Monoclinic Fe2InSb from first principles

The starting structure is that of CoSi (P2_13), with Si replaced by equal parts of In and Sb and Co replaced by Fe in one ordered arrangement.

How was it computed?
The geometry is from PBE (420 eV cutoff) under symmetry constraints. Values from the machine-learned potential SevenNet-0 follow a separate relaxation.

Computing times, on virtual CPUs of a shared Intel Xeon (Granite Rapids) server
Method | k-points | One run
PBE | 7×7×7 | 99 s on 8 CPUs
SevenNet-0 | n/a | under 1 s on 1 CPU
One run is the wall time to compute the 8-atom cell from scratch, at fixed geometry with those k-points, plus any analysis of its bands, orbitals and charges, which differs between methods.

The density of states is a broadened average over interpolated bands, and can be 20% or more from the value at the Fermi level itself. Bulk Fe2InSb was computed with parallel spins. At its relaxed geometry under PBE, the lower of two antiparallel starts ends within 15 meV per magnetic atom, so the true order is left open.

Where are the atoms?
The crystal is monoclinic (P21). Its primitive cell in extended XYZ format, in Å:
8
Lattice="5.0379 0 -0.3824 0 5.3221 0 -0.3803 0 5.3188" pbc="T T T"
Fe 1.643 0.726 1.283
Fe 0.01 2.049 4.857
Fe 3.015 3.387 3.654
Fe 4.648 4.71 0.079
In 0.313 4.347 3.231
In 4.344 1.686 1.705
Sb 2.162 3.523 0.819
Sb 2.495 0.862 4.118

What is known of its stability?
At 0 K, SevenNet-0 finds almost no stiffness against one strain. In PBE it is unstable against its elements.

What does the calculation predict?
Method | Formation energy (eV/atom) | Spin moment per atom (μB) | Volume per atom (Å³) | Density of states at E_F (states/eV per atom)
PBE | 0.263 | 1.13 | 17.73 | 0.86
SevenNet-0 | 0.134 | n/a | 17.29 | n/a

It has no band gap in PBE, and the states at the Fermi level are mainly Fe d.